ScAl2P6 (P6/mmm)

This crystal was built from ScAl2B6 (P6/mmm) by replacing B by P.

Structure relaxed by r2SCAN in the program VASP. Relaxed separately: PBEsol (VASP), the machine-learned potential MACE-MPA-0 and LDA (GPAW).

Computing times, on virtual CPUs of a shared Intel Xeon server
Method | k-points | One run
r2SCAN (VASP) | 7×7×9 | not given
PBEsol (VASP) | 7×7×9 | not given
LDA (GPAW) | 7×7×9 | 5.5 min on 2 CPUs
MACE-MPA-0 | n/a | under 1 s on 1 CPU
One run is the wall time to compute the 9-atom cell from scratch, at fixed geometry with those k-points, plus any analysis of its bands, orbitals and charges, which differs between methods.

The cell's proportions changed by 47% as it relaxed. A machine-learned potential finds that this structure, once disturbed, distorts and gains at least 341 meV per atom. The formation energy's elemental references include orthorhombic P. Optical values are for the mean permittivity over polarisations, from direct transitions, broadened by 0.1 eV or more, and lack excitons, local fields and phonons. They have a k-mesh of their own (12×12×14), which can leave them a few per cent off. Free electrons have Gaussian fillings of 0.2 eV here, and an assumed damping of 0.1 eV. In tests on known metals, the reflectance of orange or red light was typically 5 points off, but up to 30 in coloured ones such as copper and gold. In tests on known crystals, the index and extinction at 193 nm were typically 0.1 off, and at times 0.6. The density of states is a broadened average over interpolated bands, and can be 20% or more from the value at the Fermi level itself.

Property | r2SCAN | PBEsol | MACE-MPA-0 | LDA
Formation energy (eV/atom) | 0.109 | −0.025 | 0.040 | −0.045
Volume per atom (Å³) | 19.03 | 17.36 | 19.19 | 17.09
Reflectance at 589 nm (%) | 53.7 | 65.7 | n/a | n/a
Refractive index at 589 nm | 3.95 | 3.68 | n/a | n/a
Extinction coefficient at 193 nm | 2.35 | 2.64 | n/a | n/a
Density of states at E_F (states/eV per atom) | 0.36 | 0.33 | n/a | 0.33

It has no band gap in r2SCAN, and the states at the Fermi level are mainly P p and Sc d.

At 0 K, MACE-MPA-0 finds it unstable, with imaginary vibration at the zone centre (down to 147i cm⁻¹). In r2SCAN it is unstable against its elements.

The crystal is hexagonal, P6/mmm (No. 191), with a = 7.703 Å, c = 3.333 Å. Its sites are P 6k (0, 0.2868, 1/2); Al 2c (1/3, 2/3, 0); Sc 1a (0, 0, 0).